V8MnAu2Al (Pmmm)

The starting structure is that of V9Au2Al (Pmmm), with the V on one of its sites replaced by Mn.

Method
VASP relaxed the atoms and the lattice in PBE, with PBE PAW potentials (Al, V_pv, Mn_pv, Au), a 520 eV cutoff, Gaussian smearing of 0.1 eV and 6×6×2 k-points along the computed cell's own vectors. The spins are collinear and spin–orbit coupling is left out, so no moment has an orbital part. An atom's moment is the part within a sphere round it, so the atoms' moments needn't add up to the cell's. In a test, such moments on V to Ni lay typically 0.2 to 0.4 μB from measured ordered moments. In a test, a search of spin orders like the one below ended with antiparallel spins for three in four known antiferromagnets, and with parallel ones for seven in eight ferromagnets.

Computing times, on virtual CPUs of a shared Intel Xeon server
Method | k-points | Work | Runs | Total CPU time
PBE (VASP) | 6×6×2 | 1 cell of 24 atoms, relaxed | 4 | 43 h
A total includes any relaxation, mostly from another method's geometry, and further runs for band edges, spin states, other properties or references, whose cells and meshes can differ.

The PBE formation energy is against the pure elements, each relaxed by the same method, and has no fitted corrections. In a test on known compounds, such values lay typically 0.05 eV per atom from measured enthalpies, and over 0.18 in one case of ten. It doesn't show whether the crystal is stable against other compounds.

Results
Property | Method and value
Net spin moment of the 24-atom cell | PBE gives 8.66 μB
Formation energy | PBE gives −0.079 eV/atom
Volume | PBE gives 14.18 Å³ per atom

In PBE the state given has parallel spins, and no gap or one of under 0.1 eV. Its spins started with sizes of 2.5 μB on V and 4 μB on Mn. The crystal was first relaxed from a start with parallel spins, and two other patterns of signs were then tried at that geometry. The first state is the one given. The nearest other had antiparallel spins that cancel, and lay 6 meV per atom of Mn or V above it. So small a difference leaves the true order open. The relaxation kept the symmetry of the atoms and their starting spins. Any distortions of under 0.02 Å were then averaged out.

Structure
The crystal is orthorhombic, Pmmm (No. 47), with a = 4.825 Å, b = 4.827 Å, c = 14.614 Å. These and the sites are of the conventional cell, and the computed one has 24 atoms.

Element | Site | Position | Spin moment in PBE (μB)
Al | 2t | 1/2, 1/2, 0.1654 | −0.01
V | 2r | 0, 1/2, 0.0827 | 0.37
V | 2r | 0, 1/2, 0.2473 | −0.01
V | 4v | 1/2, 0.2526, 0.3292 | 0.12
V | 2o | 1/2, 0.2544, 0 | 0.29
V | 4w | 0.2551, 0, 0.1664 | 0.20
V | 2j | 0.2505, 0, 1/2 | −0.13
Mn | 2r | 0, 1/2, 0.4148 | 2.72
Au | 1h | 1/2, 1/2, 1/2 | 0.04
Au | 2q | 0, 0, 0.3339 | 0.06
Au | 1a | 0, 0, 0 | 0.06